Computed properties of Ca4MnCoTa2O12 (P-1)

This crystal was modelled from Ca2MnTaO6 (P21/m) by replacing 50% of the Mn by Co in an ordered pattern.

How was it computed?
Structure relaxed by r2SCAN in the program VASP. Relaxed separately: PBEsol (VASP).

Computing times, on virtual CPUs of a shared Intel Xeon server
Method | k-points | One run
r2SCAN (VASP) | 6×4×6 | not given
r2SCAN (GPAW) | 6×4×6 | 62 min on 8 CPUs
PBEsol (VASP) | 6×4×6 | not given
HSE06 (VASP) | 3×2×3 | not given
PBEsol+DMFT (w2dynamics) | 6×6×4 | not given
One run is the wall time to compute the 20-atom cell from scratch, at fixed geometry with those k-points, plus any analysis of its bands, orbitals and charges, which differs between methods. DMFT's k-points and times are for primitive cells, which can have fewer atoms, and one run covers its bands and all the iterations of its loop.

r2SCAN tends to overstate a metal's moments. r2SCAN often misses the gap of magnetic compounds like this one. The formation energy's elemental references include antiferromagnetic fcc Mn. The spins were started parallel, and another order may lie lower.

Where are the atoms?
The crystal is triclinic (P-1). Its primitive cell in extended XYZ format, in Å:
20
Lattice="5.3811 -0.0102 0.1754 -0.0147 7.7839 0.0027 -0.1978 0.0022 5.5299" pbc="T T T"
O 3.032 5.854 3.003
O 2.137 1.922 2.705
O 4.91 5.957 0.288
O 0.259 1.819 5.42
O 0.958 4.206 3.89
O 4.211 3.57 1.818
O 4.204 0.335 1.746
O 0.965 7.441 3.963
O 1.591 4.232 1.208
O 3.578 3.544 4.5
O 3.657 0.344 4.493
O 1.511 7.432 1.215
Ca -0.036 5.777 2.406
Ca 5.205 1.999 3.302
Ca 2.433 5.794 5.401
Ca 2.736 1.982 0.307
Co -0.007 3.892 0.001
Mn 0 0 0
Ta 2.584 3.888 2.854
Ta 2.592 -0.004 2.853

What does the calculation predict?
Method | Formation energy (eV/atom) | Spin moment per atom (μB) | Volume per atom (Å³)
r2SCAN | −2.946 | 0.31 | 11.59
PBEsol | n/a | 0.20 | n/a

It has no band gap in r2SCAN, and the states at the Fermi level are mainly Co d. Dynamical mean-field theory (PBEsol+DMFT in w2dynamics; U = 8.1 eV and J = 0.88 eV on Co d; U = 6.8 eV and J = 0.76 eV on Mn d; a static U of 8 eV on O p) describes the paramagnet at 600 K. Such results depend on U and J, and a gap is typically 0.6 eV off. The paramagnet is an insulator, whose states are 65% Co and Mn d just below the gap and 64% just above. It has a gap of about 1.8 eV and unscreened d moments of up to 3.0 μB.

What is known of its stability?
At 0 K, the machine-learned potential SevenNet-0 finds it unstable, with imaginary vibration in a supercell of 80 atoms (down to 168i cm⁻¹).